AgAuCu4I4Br4 (Imm2)

AgAuCu4I4Br4 was derived from AgCu2I4 (P-42m) by making a 1 + 1 superlattice of I and Br (001) planes, then replacing 50% of the Ag by Au in an ordered pattern.

The geometry is from r2SCAN (VASP, 500 eV cutoff) under symmetry constraints. Values from PBEsol (GPAW) and the machine-learned potential PET-OMat-S follow a separate relaxation.

Computing times, on virtual CPUs of a shared AMD EPYC server
Method | k-points | One run
r2SCAN (VASP) | 5×5×5 | not given
r2SCAN (GPAW) | 5×5×5 | 22 min on 8 CPUs
PBEsol (GPAW) | 5×5×5 | 3.4 min on 8 CPUs
MS-PBEl (VASP) | 5×5×5 | not given
PET-OMat-S | n/a | under 1 s on 1 CPU
One run is the wall time to compute the 14-atom cell from scratch, at fixed geometry with those k-points, plus any analysis of its bands, orbitals and charges, which differs between methods.

The formation energy's elemental references include the Br2 molecule and the I2 molecule. The density of states is a broadened average over interpolated bands, and can be 20% or more from the value at the Fermi level itself.

data_AgAuCu4I4Br4
_symmetry_space_group_name_H-M 'Imm2'
_symmetry_Int_Tables_number 44
_cell_length_a 8.074
_cell_length_b 8.3
_cell_length_c 12.358
_cell_angle_alpha 90
_cell_angle_beta 90
_cell_angle_gamma 90
loop_
_atom_site_label
_atom_site_fract_x
_atom_site_fract_y
_atom_site_fract_z
Cu1 0.2482 0.2452 0.2454
Au1 0 0 0.9928
Ag1 0 0 0.5128
Br1 0 0.2506 0.1335
Br2 0 0.2634 0.6361
I1 0.2694 0 0.8651
I2 0.2663 0 0.3717

Formation energy (eV/atom): r2SCAN gives −0.392, PBEsol gives −0.329, PET-OMat-S gives −0.338
Volume per atom (Å³): r2SCAN gives 29.58, PBEsol gives 28.62, PET-OMat-S gives 30.39
Bulk modulus (GPa): PET-OMat-S gives 21
Density of states within 0.4 eV of E_F (states/eV per atom): r2SCAN gives 0.80, PBEsol gives 0.75

It has no band gap in r2SCAN, and the states at the Fermi level are mainly Cu d and I p. The tight-binding model GFN1-xTB disagrees on the density of states within 0.4 eV of E_F, giving 2.02 states/eV per atom.

At 0 K, PET-OMat-S finds no imaginary vibration at the zone centre.